Relaxed structures: NbSeBr3

One point defect at a time was put into NbSeBr3: Br vacancy (site 3 of 3); Nb vacancy; Nb interstitial. The perfect cell has 40 atoms. Its lattice was held, and the atoms relaxed.

NbSeBr3 (P2/c), relaxed in r2SCAN+D3(BJ):
{"group": "P2/c", "cell": {"a": 6.62, "b": 6.936, "c": 12.553, "beta": 99.03}, "sites": [["Br", "4g", 0.1564, 0.1871, 0.0434], ["Br", "4g", 0.2548, 0.0646, 0.307], ["Br", "4g", 0.3639, 0.2956, 0.5739], ["Nb", "4g", 0.0709, 0.1413, 0.65], ["Se", "4g", 0.163, 0.4129, 0.7995]]}

NbSeBr3 (P2/c), relaxed in rVV10:
{"group": "P2/c", "cell": {"a": 6.585, "b": 6.923, "c": 12.688, "beta": 99.37}, "sites": [["Br", "4g", 0.161, 0.1896, 0.0447], ["Br", "4g", 0.2602, 0.0648, 0.3078], ["Br", "4g", 0.3669, 0.3034, 0.572], ["Nb", "4g", 0.0716, 0.1445, 0.6497], ["Se", "4g", 0.1687, 0.4199, 0.8005]]}

NbSeBr3 (P2/c), relaxed in r2SCAN+D3(BJ)-ATM:
{"group": "P2/c", "cell": {"a": 6.657, "b": 6.97, "c": 12.576, "beta": 98.89}, "sites": [["Br", "4g", 0.1551, 0.1865, 0.0427], ["Br", "4g", 0.2532, 0.0651, 0.3066], ["Br", "4g", 0.3633, 0.2928, 0.5745], ["Nb", "4g", 0.0708, 0.1401, 0.6501], ["Se", "4g", 0.1618, 0.4104, 0.7993]]}

A neutral Br vacancy (site 3 of 3) in NbSeBr3 (P2/c), 40-atom cell, spin-polarized, relaxed in r2SCAN+D3(BJ):
39
Lattice="-6.6201 6.9365 0.0493 -6.6201 -6.9365 0.0493 4.7433 0 12.3622" pbc="T T T"
Br -5.558 5.696 0.545
Br -5.681 -1.325 0.592
Br -4.35 2.031 0.945
Nb -0.056 0.767 1.846
Nb -6.423 0.958 1.916
Br -8.74 -0.376 2.437
Br -2.201 -0.495 2.511
Se -8.131 -4.106 2.612
Se -7.981 2.905 2.553
Se -5.991 -4.244 3.519
Br -5.572 -0.513 3.85
Se -6.029 2.818 3.785
Br -5.633 6.365 3.905
Nb -7.746 0.991 4.395
Nb -1.137 0.971 4.394
Br -3.216 -4.881 5.272
Br -3.263 2.007 5.362
Br -8.526 -1.296 5.708
Br -1.924 -1.287 5.748
Br 0.023 1.345 6.749
Br -6.608 1.305 6.772
Br -5.277 -2.039 7.136
Br -5.274 4.922 7.179
Nb -7.362 -0.974 8.08
Nb -0.74 -0.951 8.083
Br -2.963 -6.461 8.584
Br -2.979 0.473 8.639
Se -2.368 -2.851 8.715
Se -2.401 4.107 8.703
Se -0.398 -2.833 9.926
Se -0.416 4.089 9.892
Br -6.39 0.459 10.008
Br 0.173 0.473 10.033
Nb -2.017 6.011 10.527
Nb -2.061 -0.968 10.563
Br -4.145 -2.052 11.503
Br -4.094 4.961 11.542
Br -2.693 -5.541 11.814
Br -2.843 1.308 11.9

A neutral Br vacancy (site 3 of 3) in NbSeBr3 (P2/c), 40-atom cell, spin-polarized, relaxed in rVV10:
39
Lattice="-6.5845 6.9227 0.0772 -6.5845 -6.9227 0.0772 4.6664 0 12.4649" pbc="T T T"
Br -5.628 -1.355 0.641
Br -5.491 5.678 0.6
Br -4.305 2.067 0.95
Nb -0.056 0.781 1.865
Nb -6.394 0.964 1.957
Br -2.21 -0.501 2.526
Br -8.742 -0.388 2.488
Se -8.144 -4.065 2.642
Se -7.985 2.935 2.587
Se -5.939 -4.186 3.573
Br -5.528 -0.521 3.927
Se -5.981 2.856 3.852
Br -5.588 6.361 3.976
Nb -1.156 1 4.447
Nb -7.734 1.008 4.473
Br -3.254 -4.815 5.349
Br -3.289 2.08 5.452
Br -8.535 -1.309 5.785
Br -1.97 -1.287 5.789
Br 0.016 1.378 6.832
Br -6.584 1.327 6.882
Br -5.255 -2.083 7.206
Br -5.252 4.869 7.234
Nb -7.352 -0.989 8.19
Nb -0.762 -0.96 8.159
Br -3.019 -6.441 8.683
Br -3.03 0.477 8.729
Se -2.417 -2.889 8.792
Se -2.46 4.056 8.794
Se -0.388 -2.867 10.031
Se -0.414 4.037 10.005
Br -6.364 0.467 10.144
Br 0.165 0.478 10.144
Nb -2.094 -0.989 10.677
Nb -2.047 5.98 10.651
Br -4.19 -2.11 11.652
Br -4.14 4.897 11.709
Br -2.735 -5.505 11.948
Br -2.911 1.314 12.017

A neutral Nb vacancy in NbSeBr3 (P2/c), 40-atom cell, spin-polarized, relaxed in r2SCAN+D3(BJ):
39
Lattice="-6.6201 6.9365 0.0493 -6.6201 -6.9365 0.0493 4.7433 0 12.3622" pbc="T T T"
Br -5.68 -1.268 0.545
Br -5.728 5.489 0.538
Br -4.324 2.03 0.937
Br -4.514 -4.718 1.716
Nb -6.41 0.995 1.901
Br -2.242 -0.502 2.468
Br -8.674 -0.394 2.451
Se -8.024 -4.138 2.596
Se -7.978 2.933 2.587
Se -5.954 -4.031 3.502
Br -5.522 -0.465 3.837
Se -6 2.836 3.774
Br -5.617 6.439 3.866
Nb -1.047 0.86 4.147
Nb -7.71 1.003 4.394
Br -3.171 -4.887 5.314
Br -3.13 1.884 5.263
Br -8.487 -1.299 5.709
Br -1.891 -1.343 5.677
Br -0.012 1.324 6.626
Br -6.571 1.307 6.791
Br -5.327 -2.06 7.108
Br -5.268 4.912 7.18
Nb -0.756 -0.967 8.027
Nb -7.345 -0.954 8.087
Br -9.56 0.418 8.626
Br -2.998 0.484 8.581
Se -2.416 -2.833 8.68
Se -2.391 4.116 8.702
Se -0.459 -2.844 9.897
Se -0.419 4.142 9.916
Br -6.412 0.45 10.034
Br 0.153 0.491 9.953
Nb -2.083 -0.943 10.522
Nb -2.151 5.938 10.734
Br 2.391 -2.09 11.476
Br -4.143 -2.028 11.501
Br -2.787 -5.695 11.766
Br -2.852 1.339 11.883

A neutral Nb vacancy in NbSeBr3 (P2/c), 40-atom cell, spin-polarized, relaxed in rVV10:
39
Lattice="-6.5845 6.9227 0.0772 -6.5845 -6.9227 0.0772 4.6664 0 12.4649" pbc="T T T"
Br -5.628 -1.286 0.585
Br -5.658 5.495 0.611
Br -4.292 2.071 0.953
Br -4.428 -4.71 1.633
Nb -6.39 0.997 1.953
Br -2.25 -0.524 2.465
Br -8.669 -0.429 2.521
Se -8.024 -4.111 2.572
Se -7.999 2.953 2.639
Se -5.915 -3.989 3.503
Br -5.477 -0.478 3.923
Se -5.961 2.865 3.851
Br -5.553 6.42 3.933
Nb -1.049 0.875 4.161
Nb -7.702 1.01 4.487
Br -3.134 1.959 5.313
Br -3.212 -4.833 5.401
Br -1.937 -1.34 5.717
Br -8.499 -1.319 5.811
Br -0.008 1.346 6.693
Br -6.542 1.324 6.911
Br -5.313 -2.103 7.202
Br -5.245 4.854 7.242
Nb -0.776 -0.971 8.097
Nb -7.342 -0.968 8.223
Br -2.996 -6.488 8.692
Br -3.049 0.501 8.666
Se -2.468 -2.865 8.755
Se -2.46 4.076 8.824
Se -0.461 -2.874 10.002
Br 0.142 0.506 10.057
Se -0.424 4.095 10.055
Br -6.39 0.468 10.189
Nb -2.123 -0.954 10.633
Nb -2.183 5.921 10.882
Br -4.189 -2.081 11.65
Br 2.306 -2.121 11.634
Br -2.837 -5.634 11.911
Br -2.934 1.343 12.009

A neutral Nb interstitial in NbSeBr3 (P2/c), 40-atom cell, spin-polarized, relaxed in r2SCAN+D3(BJ):
{"group": "C2", "cell": {"a": 13.241, "b": 13.873, "c": 13.241, "beta": 110.57}, "sites": [["Br", "4c", 0.0171, 0.7304, 0.1651], ["Br", "4c", 0.0183, 0.2196, 0.1923], ["Br", "4c", 0.0666, 0.4797, 0.7942], ["Br", "4c", 0.0696, 0.9712, 0.7923], ["Br", "4c", 0.099, 0.8489, 0.4418], ["Br", "4c", 0.0993, 0.3514, 0.4426], ["Br", "4c", 0.1456, 0.4162, 0.068], ["Br", "4c", 0.1531, 0.916, 0.0508], ["Br", "4c", 0.1794, 0.786, 0.7035], ["Br", "4c", 0.1802, 0.2921, 0.7056], ["Br", "4c", 0.2298, 0.0309, 0.323], ["Br", "4c", 0.2311, 0.5308, 0.3257], ["Nb", "2a", 0, 0.2764, 0], ["Nb", "4c", 0.085, 0.4534, 0.6004], ["Nb", "4c", 0.0857, 0.9514, 0.599], ["Nb", "4c", 0.1592, 0.32, 0.9012], ["Nb", "4c", 0.1662, 0.8074, 0.8986], ["Se", "4c", 0.056, 0.0875, 0.4498], ["Se", "4c", 0.0573, 0.5893, 0.4512], ["Se", "4c", 0.1886, 0.171, 0.0633], ["Se", "4c", 0.2132, 0.6739, 0.0532]]}

A neutral Nb interstitial in NbSeBr3 (P2/c), 40-atom cell, spin-polarized, relaxed in rVV10:
{"group": "C2", "cell": {"a": 13.17, "b": 13.845, "c": 13.31, "beta": 109.85}, "sites": [["Br", "4c", 0.0165, 0.2163, 0.1934], ["Br", "4c", 0.0224, 0.7264, 0.1686], ["Br", "4c", 0.0668, 0.9723, 0.7938], ["Br", "4c", 0.0679, 0.4814, 0.7961], ["Br", "4c", 0.1005, 0.3513, 0.4405], ["Br", "4c", 0.1019, 0.8488, 0.4417], ["Br", "4c", 0.1452, 0.4156, 0.0687], ["Br", "4c", 0.1479, 0.9167, 0.052], ["Br", "4c", 0.1796, 0.7845, 0.7029], ["Br", "4c", 0.1841, 0.2915, 0.7035], ["Br", "4c", 0.2268, 0.0356, 0.3221], ["Br", "4c", 0.2288, 0.5343, 0.3228], ["Nb", "2a", 0, 0.2721, 0], ["Nb", "4c", 0.0857, 0.9529, 0.5996], ["Nb", "4c", 0.0861, 0.455, 0.6003], ["Nb", "4c", 0.1617, 0.319, 0.9004], ["Nb", "4c", 0.1629, 0.8062, 0.8987], ["Se", "4c", 0.0591, 0.0908, 0.4496], ["Se", "4c", 0.0593, 0.5928, 0.4498], ["Se", "4c", 0.1902, 0.1669, 0.0642], ["Se", "4c", 0.207, 0.6713, 0.0552]]}

A neutral Nb interstitial in NbSeBr3 (P2/c), 40-atom cell, spin-polarized, relaxed in r2SCAN+D3(BJ)-ATM:
{"group": "C2", "cell": {"a": 13.313, "b": 13.941, "c": 13.288, "beta": 110.77}, "sites": [["Br", "4c", 0.0155, 0.7317, 0.1643], ["Br", "4c", 0.0186, 0.2205, 0.1918], ["Br", "4c", 0.0663, 0.4793, 0.7937], ["Br", "4c", 0.0705, 0.971, 0.7917], ["Br", "4c", 0.0982, 0.8488, 0.442], ["Br", "4c", 0.099, 0.3512, 0.4434], ["Br", "4c", 0.1453, 0.4165, 0.0678], ["Br", "4c", 0.1546, 0.9162, 0.0503], ["Br", "4c", 0.1792, 0.2923, 0.7064], ["Br", "4c", 0.1794, 0.7864, 0.7037], ["Br", "4c", 0.2306, 0.0295, 0.323], ["Br", "4c", 0.2315, 0.5296, 0.3266], ["Nb", "2a", 0, 0.2774, 0], ["Nb", "4c", 0.0847, 0.4527, 0.6004], ["Nb", "4c", 0.0857, 0.9509, 0.5989], ["Nb", "4c", 0.1583, 0.3205, 0.9015], ["Nb", "4c", 0.1671, 0.8079, 0.8986], ["Se", "4c", 0.0554, 0.0863, 0.4498], ["Se", "4c", 0.057, 0.5881, 0.4516], ["Se", "4c", 0.188, 0.1724, 0.0634], ["Se", "4c", 0.2148, 0.675, 0.0527]]}
